Relaxed structures: TiCo2Si

In TiCo2Si, every Si atom was replaced by Ge, In or Sn. Each began in the structure of TiCo2Si, and the atoms and the lattice relaxed within its symmetry.

TiCo2Si (Fm-3m), spin-polarized, relaxed in BLYP (VASP):
{"group": "Fm-3m", "cell": {"a": 5.828}, "sites": [["Co", "8c", 0.25, 0.25, 0.25], ["Si", "4b", 0, 0, 0.5], ["Ti", "4a", 0, 0, 0]]}

TiCo2Si (Fm-3m), spin-polarized, relaxed in MS1 (VASP):
{"group": "Fm-3m", "cell": {"a": 5.724}, "sites": [["Co", "8c", 0.25, 0.25, 0.25], ["Si", "4b", 0, 0, 0.5], ["Ti", "4a", 0, 0, 0]]}

TiCo2Si (Fm-3m), spin-polarized, relaxed in HSE06 (our DFT code):
{"group": "Fm-3m", "cell": {"a": 5.731}, "sites": [["Co", "8c", 0.25, 0.25, 0.25], ["Si", "4b", 0, 0, 0.5], ["Ti", "4a", 0, 0, 0]]}

TiCo2Ge (Fm-3m), spin-polarized, relaxed in MS1 (VASP):
{"group": "Fm-3m", "cell": {"a": 5.805}, "sites": [["Co", "8c", 0.25, 0.25, 0.25], ["Ge", "4b", 0, 0, 0.5], ["Ti", "4a", 0, 0, 0]]}

TiCo2In (Fm-3m), spin-polarized, relaxed in r2SCAN (our DFT code) (doubtful):
{"group": "Fm-3m", "cell": {"a": 6.051}, "sites": [["Co", "8c", 0.25, 0.25, 0.25], ["In", "4b", 0, 0, 0.5], ["Ti", "4a", 0, 0, 0]]}

TiCo2In (Fm-3m), spin-polarized, relaxed in PBEsol (our DFT code):
{"group": "Fm-3m", "cell": {"a": 5.99}, "sites": [["Co", "8c", 0.25, 0.25, 0.25], ["In", "4b", 0, 0, 0.5], ["Ti", "4a", 0, 0, 0]]}

TiCo2In (Fm-3m), spin-polarized, relaxed in MS1 (VASP) (doubtful):
{"group": "Fm-3m", "cell": {"a": 6.079}, "sites": [["Co", "8c", 0.25, 0.25, 0.25], ["In", "4b", 0, 0, 0.5], ["Ti", "4a", 0, 0, 0]]}

TiCo2Sn (Fm-3m), spin-polarized, relaxed in BLYP (VASP):
{"group": "Fm-3m", "cell": {"a": 6.179}, "sites": [["Co", "8c", 0.25, 0.25, 0.25], ["Sn", "4b", 0, 0, 0.5], ["Ti", "4a", 0, 0, 0]]}

TiCo2Sn (Fm-3m), spin-polarized, relaxed in MS1 (VASP):
{"group": "Fm-3m", "cell": {"a": 6.054}, "sites": [["Co", "8c", 0.25, 0.25, 0.25], ["Sn", "4b", 0, 0, 0.5], ["Ti", "4a", 0, 0, 0]]}

TiCo2Ge (Fm-3m), held on the lattice of TiCo2Si, spin-polarized, relaxed in r2SCAN (our DFT code):
{"group": "Fm-3m", "cell": {"a": 5.714}, "sites": [["Co", "8c", 0.25, 0.25, 0.25], ["Ge", "4b", 0, 0, 0.5], ["Ti", "4a", 0, 0, 0]]}

TiCo2Ge (Fm-3m), held on the lattice of TiCo2Si, spin-polarized, relaxed in PBEsol (our DFT code):
{"group": "Fm-3m", "cell": {"a": 5.683}, "sites": [["Co", "8c", 0.25, 0.25, 0.25], ["Ge", "4b", 0, 0, 0.5], ["Ti", "4a", 0, 0, 0]]}

TiCo2Ge (Fm-3m), held on the lattice of TiCo2Si, spin-polarized, relaxed in MS1 (VASP):
{"group": "Fm-3m", "cell": {"a": 5.724}, "sites": [["Co", "8c", 0.25, 0.25, 0.25], ["Ge", "4b", 0, 0, 0.5], ["Ti", "4a", 0, 0, 0]]}

TiCo2Ge (Fm-3m), held on the lattice of TiCo2Si, spin-polarized, relaxed in HSE06 (our DFT code):
{"group": "Fm-3m", "cell": {"a": 5.731}, "sites": [["Co", "8c", 0.25, 0.25, 0.25], ["Ge", "4b", 0, 0, 0.5], ["Ti", "4a", 0, 0, 0]]}
